Relaxed structures: ScTaO4

Shear strain was applied to ScTaO4 between [100] and [010]. The strain is the decrease of the right angle between them, in hundredths of a radian. Indices refer to the conventional cell of the ordered crystal (P21). Only the atoms relaxed in the strained cells.

ScTaO4 (P21), relaxed in LAK (VASP):
{"group": "P2_1", "cell": {"a": 5.07, "b": 5.083, "c": 5.286, "beta": 99.54}, "sites": [["O", "2a", 0.0501, 0.1908, 0.5904], ["O", "2a", 0.0887, 0.3431, 0.1123], ["O", "2a", 0.4395, 0.7359, 0.7105], ["O", "2a", 0.4561, 0.7507, 0.2456], ["Sc", "2a", 0.2749, 0.0334, 0.959], ["Ta", "2a", 0.2779, 0.4461, 0.4561]]}

ScTaO4 (P21), +1.5% shear strain between [100] and [010], relaxed in PBEsol (Quantum ESPRESSO):
12
Lattice="4.9935 0.0375 -0.002 0.0379 5.0542 0 -0.8785 -0.0066 5.1187" pbc="T T T"
Sc 3.597 2.745 0.203
O 0.378 1.784 0.517
O 2.068 3.818 1.272
O 2.573 1.204 1.452
O 4.388 3.464 2.137
Ta 1.018 2.261 2.329
Ta 3.149 4.809 2.794
O -0.236 0.899 2.971
O 1.595 3.721 3.662
O 2.072 1.285 3.855
O 3.786 4.333 4.601
Sc 0.53 0.189 4.907

ScTaO4 (P21), +3% shear strain between [100] and [010], relaxed in r2SCAN (VASP):
12
Lattice="5.0214 0.0751 0.0088 0.0762 5.0692 0.0001 -0.8723 -0.0132 5.1596" pbc="T T T"
Sc 3.637 2.77 0.209
O 0.396 1.781 0.547
O 2.113 3.845 1.289
O 2.602 1.23 1.484
O 4.456 3.535 2.146
Ta 1.039 2.274 2.357
Ta 3.212 4.85 2.823
O -0.231 0.924 3.008
O 1.653 3.743 3.681
O 2.086 1.297 3.896
O 3.853 4.36 4.625
Sc 0.536 0.178 4.945

ScTaO4 (P21), +3% shear strain between [100] and [010], relaxed in PBEsol (Quantum ESPRESSO):
12
Lattice="4.9935 0.0749 -0.002 0.0758 5.0542 0 -0.8785 -0.0131 5.1187" pbc="T T T"
Sc 3.613 2.774 0.201
O 0.392 1.786 0.52
O 2.09 3.836 1.275
O 2.589 1.225 1.452
O 4.418 3.503 2.13
Ta 1.035 2.265 2.332
Ta 3.184 4.834 2.796
O -0.229 0.899 2.97
O 1.631 3.732 3.66
O 2.073 1.297 3.861
O 3.822 4.356 4.6
Sc 0.526 0.189 4.903

ScTaO4 (P21), +4.5% shear strain between [100] and [010], relaxed in r2SCAN (VASP):
12
Lattice="5.0214 0.1127 0.0088 0.1143 5.0692 0.0002 -0.8723 -0.0198 5.1596" pbc="T T T"
Sc 3.654 2.798 0.206
O 0.408 1.778 0.554
O 2.137 3.864 1.29
O 2.618 1.253 1.486
O 4.49 3.579 2.135
Ta 1.055 2.278 2.361
Ta 3.245 4.874 2.825
O -0.226 0.929 3.011
O 1.69 3.753 3.678
O 2.087 1.308 3.904
O 3.891 4.38 4.62
Sc 0.532 0.178 4.94

ScTaO4 (P21), +4.5% shear strain between [100] and [010], relaxed in PBEsol (Quantum ESPRESSO):
12
Lattice="4.9935 0.1124 -0.002 0.1137 5.0542 0 -0.8785 -0.0197 5.1187" pbc="T T T"
Sc 3.63 2.803 0.199
O 0.404 1.784 0.525
O 2.114 3.854 1.278
O 2.605 1.246 1.453
O 4.45 3.546 2.118
Ta 1.051 2.269 2.335
Ta 3.217 4.859 2.799
O -0.223 0.902 2.972
O 1.668 3.742 3.657
O 2.074 1.309 3.869
O 3.86 4.377 4.596
Sc 0.522 0.188 4.899

ScTaO4 (P21), +4.5% shear strain between [100] and [010], relaxed in LAK (VASP):
12
Lattice="5.0705 0.113 0.0067 0.1155 5.0828 0.0002 -0.8831 -0.0198 5.2121" pbc="T T T"
Sc 3.688 2.794 0.207
O 0.39 1.745 0.599
O 2.172 3.876 1.288
O 2.634 1.268 1.521
O 4.554 3.638 2.114
Ta 1.047 2.281 2.39
Ta 3.28 4.882 2.847
O -0.244 0.977 3.08
O 1.714 3.769 3.7
O 2.098 1.305 3.956
O 3.949 4.352 4.624
Sc 0.534 0.169 4.989
